Na2Y2V3O10 (I4/mmm)

The starting structure is that of Na2Gd2Ti3O10 (I4/mmm), with Ti replaced by V, and Gd replaced by Y.

VASP relaxed the atoms and the lattice in PBE+U, with PBE PAW potentials (O, Na_pv, V_pv, Y_sv), a 520 eV cutoff, Gaussian smearing of 0.05 eV, U = 3.25 eV on V d and 6×6×6 k-points along the computed cell's own vectors. r2SCAN was run once at that geometry, with no U, from the same starting spins. The spins are collinear and spin–orbit coupling is left out, so no moment has an orbital part. An atom's moment is the part within a sphere round it, so the atoms' moments needn't add up to the cell's. In a test, such moments on V to Ni lay typically 0.2 to 0.4 μB from measured ordered moments. In a test, a search of spin orders like the one below ended with antiparallel spins for three in four known antiferromagnets, and with parallel ones for seven in eight ferromagnets.

Computing times, on virtual CPUs of a shared server
Method | k-points | Work | Runs | Total CPU time
PBE+U (VASP) | 6×6×6 | 1 cell of 17 atoms, relaxed | 5 | 1.9 h
r2SCAN (VASP) | 6×6×6 | 1 cell of 17 atoms, fixed geometry | 1 | 49 min
A total includes any relaxation, mostly from another method's geometry, and further runs for band edges, spin states, other properties or references, whose cells and meshes can differ.

A machine-learned potential finds that the relaxed structure, once disturbed, distorts and gains about 50 meV per atom or more. The PBE+U formation energy is against the pure elements, each relaxed by the same method but with no U on V. It includes the fitted corrections of Wang et al. (2021) that the Materials Project uses: −0.687 eV for each O and −1.700 eV for each V. In a test on known compounds, such values lay typically 0.05 eV per atom from measured enthalpies, and over 0.18 in one case of ten. It doesn't show whether the crystal is stable against other compounds.

The crystal is tetragonal (I4/mmm). Its 17-atom cell in POSCAR format:
Na2Y2V3O10
1.0
0 -3.8625 0
-3.8625 0 0
1.9312 -1.9312 -13.653
O Na V Y
10 2 3 2
Direct
0.3713 0.1287 0.2573
0.8713 0.6287 0.2573
0.6287 0.8713 0.7427
0.1287 0.3713 0.7427
0.7922 0.2078 0.4155
0.2078 0.7922 0.5845
0.5 0 0
0.0676 0.9324 0.8647
0.9324 0.0676 0.1353
0 0.5 0
0.7076 0.2924 0.5849
0.2924 0.7076 0.4151
0.8557 0.1443 0.2887
0.1443 0.8557 0.7113
0 0 0
0.5743 0.4257 0.8514
0.4257 0.5743 0.1486

Spin moments in μB, in the same order of atoms:
PBE+U: 0.01 0.01 0.01 0.01 −0.07 −0.07 0.02 −0.03 −0.03 0.02 0.00 0.00 1.00 1.00 0.96 0.02 0.02
r2SCAN: 0.02 0.02 0.02 0.02 −0.08 −0.08 0.02 −0.04 −0.04 0.02 0.00 0.00 1.00 1.00 0.93 0.02 0.02

Property | Method and value
Net spin moment of the 17-atom cell | PBE+U gives 3.00 μB, r2SCAN gives 3.00 μB
Formation energy | PBE+U gives −2.810 eV/atom
Volume | PBE+U gives 11.98 Å³ per atom

In PBE+U the state given has parallel spins, and a gap at the computed k-points. Its spins started with sizes of 3 μB on V. The crystal was first relaxed from a start with parallel spins, and two other patterns of signs were then tried at that geometry. The first state is the one given. The nearest other had antiparallel spins that don't cancel, with a net moment of 1.00 μB for this cell, and lay within 1 meV per atom of V of it, above or below. So small a difference leaves the true order open. The relaxation kept the symmetry of the atoms and their starting spins. Any distortions of under 0.02 Å were then averaged out.